Relaxed structures: Ca2MnO4

Films of Ca2MnO4 with (010) faces were cut to different thicknesses. Each has the bulk's composition, and bare surfaces. Indices refer to the conventional cell of the ordered crystal (Pbam). The in-plane lattice was held at the bulk's, and all atoms relaxed.

Ca2MnO4 (Pbam), spin-polarized, relaxed in PBEsol:
{"group": "Pbam", "cell": {"a": 5.641, "b": 9.238, "c": 3.09}, "sites": [["Ca", "4g", 0.0814, 0.3181, 0], ["Mn", "2b", 0, 0, 0.5], ["O", "4g", 0.209, 0.049, 0], ["O", "4h", 0.1246, 0.8133, 0.5]]}

Ca2MnO4 (Pbam), spin-polarized, relaxed in r2SCAN:
{"group": "Pbam", "cell": {"a": 5.667, "b": 9.315, "c": 3.1}, "sites": [["Ca", "4g", 0.0801, 0.318, 0], ["Mn", "2b", 0, 0, 0.5], ["O", "4g", 0.2094, 0.0489, 0], ["O", "4h", 0.1247, 0.8145, 0.5]]}

The (010) surface of Ca2MnO4 (Pbam), 4.6 Å film, spin-polarized, relaxed in HSE06:
7
Lattice="3.0929 0 0 0 5.6637 0 0 0 16.4494" pbc="T T F"
O 1.546 4.797 6.566
Ca 0 3.392 6.703
O 0 1.208 7.738
Mn 1.546 0 8.225
O 0 4.455 8.711
Ca 0 2.272 9.747
O 1.546 0.867 9.884

The (010) surface of Ca2MnO4 (Pbam), 4.6 Å film, spin-polarized, relaxed in PBEsol:
7
Lattice="3.0896 0 0 0 5.6415 0 0 0 16.4494" pbc="T T F"
O 1.545 4.79 6.56
Ca 0 3.387 6.718
O 0 1.21 7.738
Mn 1.545 0 8.225
O 0 4.432 8.711
Ca 0 2.255 9.732
O 1.545 0.851 9.889

The (010) surface of Ca2MnO4 (Pbam), 4.6 Å film, spin-polarized, relaxed in r2SCAN:
7
Lattice="3.1003 0 0 0 5.6681 0 0 0 16.4494" pbc="T T F"
O 1.55 4.804 6.559
Ca 0 3.39 6.701
O 0 1.216 7.735
Mn 1.55 0 8.225
O 0 4.452 8.715
Ca 0 2.278 9.749
O 1.55 0.864 9.89

The (010) surface of Ca2MnO4 (Pbam), 9.2 Å film, spin-polarized, relaxed in HSE06:
14
Lattice="3.0929 0 0 0 5.6637 0 0 0 21.0682" pbc="T T F"
O 1.546 4.788 6.523
Ca 0 3.367 6.733
O 0 1.222 7.728
Mn 1.546 0.022 8.141
O 0 4.505 8.678
O 1.546 0.72 9.889
Ca 0 2.368 9.966
Ca 0 5.199 11.102
O 1.546 3.552 11.18
O 0 1.673 12.39
Mn 1.546 2.854 12.928
O 0 4.054 13.341
Ca 0 0.535 14.335
O 1.546 1.956 14.545

The (010) surface of Ca2MnO4 (Pbam), 9.2 Å film, spin-polarized, relaxed in PBEsol:
14
Lattice="3.0896 0 0 0 5.6415 0 0 0 21.0682" pbc="T T F"
O 1.545 4.774 6.54
Ca 0 3.359 6.773
O 0 1.22 7.75
Mn 1.545 0.025 8.161
O 0 4.48 8.703
O 1.545 0.714 9.912
Ca 0 2.352 9.964
Ca 0 5.172 11.104
O 1.545 3.535 11.156
O 0 1.659 12.365
Mn 1.545 2.845 12.907
O 0 4.041 13.318
Ca 0 0.538 14.295
O 1.545 1.953 14.528

The (010) surface of Ca2MnO4 (Pbam), 9.2 Å film, spin-polarized, relaxed in r2SCAN:
14
Lattice="3.1003 0 0 0 5.6681 0 0 0 21.0682" pbc="T T F"
O 1.55 4.794 6.519
Ca 0 3.367 6.735
O 0 1.228 7.729
Mn 1.55 0.022 8.145
O 0 4.5 8.688
O 1.55 0.721 9.898
Ca 0 2.372 9.96
Ca 0 5.206 11.109
O 1.55 3.555 11.171
O 0 1.666 12.38
Mn 1.55 2.856 12.923
O 0 4.062 13.339
Ca 0 0.533 14.334
O 1.55 1.96 14.549

The (010) surface of Ca2MnO4 (Pbam), 13.9 Å film, spin-polarized, relaxed in HSE06:
21
Lattice="3.0929 0 0 0 5.6637 0 0 0 25.687" pbc="T T F"
O 1.546 4.789 6.499
Ca 0 3.369 6.703
O 0 1.222 7.709
Mn 1.546 0.016 8.123
O 0 4.503 8.651
O 1.546 0.71 9.874
Ca 0 2.361 9.916
O 1.546 3.541 11.126
Ca 0 5.212 11.12
O 0 1.653 12.389
Mn 1.546 2.832 12.844
O 0 4.011 13.298
Ca 0 0.452 14.567
O 1.546 2.123 14.561
Ca 0 3.303 15.771
O 1.546 4.954 15.813
O 0 1.161 17.036
Mn 1.546 5.648 17.564
O 0 4.441 17.978
Ca 0 2.295 18.984
O 1.546 0.874 19.188

The (010) surface of Ca2MnO4 (Pbam), 13.9 Å film, spin-polarized, relaxed in PBEsol:
21
Lattice="3.0896 0 0 0 5.6415 0 0 0 25.687" pbc="T T F"
O 1.545 4.781 6.541
Ca 0 3.366 6.768
O 0 1.226 7.755
Mn 1.545 0.024 8.168
O 0 4.484 8.701
O 1.545 0.709 9.923
Ca 0 2.349 9.941
O 1.545 3.532 11.126
Ca 0 5.188 11.145
O 0 1.643 12.385
Mn 1.545 2.821 12.844
O 0 3.999 13.302
Ca 0 0.453 14.542
O 1.545 2.11 14.561
Ca 0 3.293 15.746
O 1.545 4.933 15.764
O 0 1.158 16.986
Mn 1.545 5.618 17.519
O 0 4.416 17.932
Ca 0 2.276 18.919
O 1.545 0.861 19.146

The (010) surface of Ca2MnO4 (Pbam), 13.9 Å film, spin-polarized, relaxed in r2SCAN:
21
Lattice="3.1003 0 0 0 5.6681 0 0 0 25.687" pbc="T T F"
O 1.55 4.796 6.501
Ca 0 3.369 6.711
O 0 1.229 7.716
Mn 1.55 0.018 8.132
O 0 4.5 8.666
O 1.55 0.713 9.888
Ca 0 2.367 9.917
O 1.55 3.549 11.122
Ca 0 5.219 11.129
O 0 1.649 12.382
Mn 1.55 2.834 12.844
O 0 4.02 13.305
Ca 0 0.449 14.558
O 1.55 2.119 14.565
Ca 0 3.301 15.77
O 1.55 4.955 15.799
O 0 1.168 17.021
Mn 1.55 5.65 17.555
O 0 4.439 17.971
Ca 0 2.299 18.976
O 1.55 0.872 19.186
